Relaxed structures: Hf2N2Se

The crystal structure of Hf2N2Se was changed from P63/mmc to Immm or P-3m1. The composition was held, and the atoms and the lattice relaxed within each structure's symmetry.

Hf2N2Se (P63/mmc), relaxed in HSE06 (VASP):
{"group": "P6_3/mmc", "cell": {"a": 3.599, "c": 13.106}, "sites": [["Hf", "4f", "1/3", "2/3", 0.0979], ["N", "4f", "1/3", "2/3", 0.5659], ["Se", "2b", 0, 0, 0.25]]}

Hf2N2Se (P63/mmc), relaxed in optB86b-vdW (VASP):
{"group": "P6_3/mmc", "cell": {"a": 3.609, "c": 13.147}, "sites": [["Hf", "4f", "1/3", "2/3", 0.0984], ["N", "4f", "1/3", "2/3", 0.5663], ["Se", "2b", 0, 0, 0.25]]}

Hf2N2Se (P63/mmc), relaxed in vdW-DF3-opt1 (Quantum ESPRESSO):
{"group": "P6_3/mmc", "cell": {"a": 3.608, "c": 13.123}, "sites": [["Hf", "4f", "1/3", "2/3", 0.0986], ["N", "4f", "1/3", "2/3", 0.5664], ["Se", "2b", 0, 0, 0.25]]}

Hf2N2Se (Immm), relaxed in HSE06 (VASP):
{"group": "Immm", "cell": {"a": 3.559, "b": 4.095, "c": 11.849}, "sites": [["Hf", "4i", 0, 0, 0.1779], ["N", "4j", 0, 0.5, 0.2257], ["Se", "2b", 0, 0.5, 0.5]]}

Hf2N2Se (Immm), relaxed in PBEsol (GPAW):
{"group": "Immm", "cell": {"a": 3.555, "b": 4.122, "c": 11.772}, "sites": [["Hf", "4i", 0, 0, 0.1776], ["N", "4j", 0, 0.5, 0.2237], ["Se", "2b", 0, 0.5, 0.5]]}

Hf2N2Se (Immm), relaxed in optB86b-vdW (VASP):
{"group": "Immm", "cell": {"a": 3.565, "b": 4.118, "c": 11.833}, "sites": [["Hf", "4i", 0, 0, 0.1778], ["N", "4j", 0, 0.5, 0.224], ["Se", "2b", 0, 0.5, 0.5]]}

Hf2N2Se (Immm), relaxed in vdW-DF3-opt1 (Quantum ESPRESSO):
{"group": "Immm", "cell": {"a": 3.565, "b": 4.115, "c": 11.819}, "sites": [["Hf", "4i", 0, 0, 0.1775], ["N", "4j", 0, 0.5, 0.2242], ["Se", "2b", 0, 0.5, 0.5]]}

Hf2N2Se (P-3m1), relaxed in HSE06 (VASP):
{"group": "P-3m1", "cell": {"a": 3.593, "c": 6.595}, "sites": [["Hf", "2d", "1/3", "2/3", 0.3054], ["N", "2d", "1/3", "2/3", 0.6307], ["Se", "1a", 0, 0, 0]]}

Hf2N2Se (P-3m1), relaxed in PBEsol (GPAW):
{"group": "P-3m1", "cell": {"a": 3.597, "c": 6.582}, "sites": [["Hf", "2d", "1/3", "2/3", 0.3037], ["N", "2d", "1/3", "2/3", 0.6321], ["Se", "1a", 0, 0, 0]]}

Hf2N2Se (P-3m1), relaxed in optB86b-vdW (VASP):
{"group": "P-3m1", "cell": {"a": 3.603, "c": 6.618}, "sites": [["Hf", "2d", "1/3", "2/3", 0.3045], ["N", "2d", "1/3", "2/3", 0.6314], ["Se", "1a", 0, 0, 0]]}

Hf2N2Se (P-3m1), relaxed in vdW-DF3-opt1 (Quantum ESPRESSO):
{"group": "P-3m1", "cell": {"a": 3.602, "c": 6.606}, "sites": [["Hf", "2d", "1/3", "2/3", 0.3042], ["N", "2d", "1/3", "2/3", 0.6316], ["Se", "1a", 0, 0, 0]]}
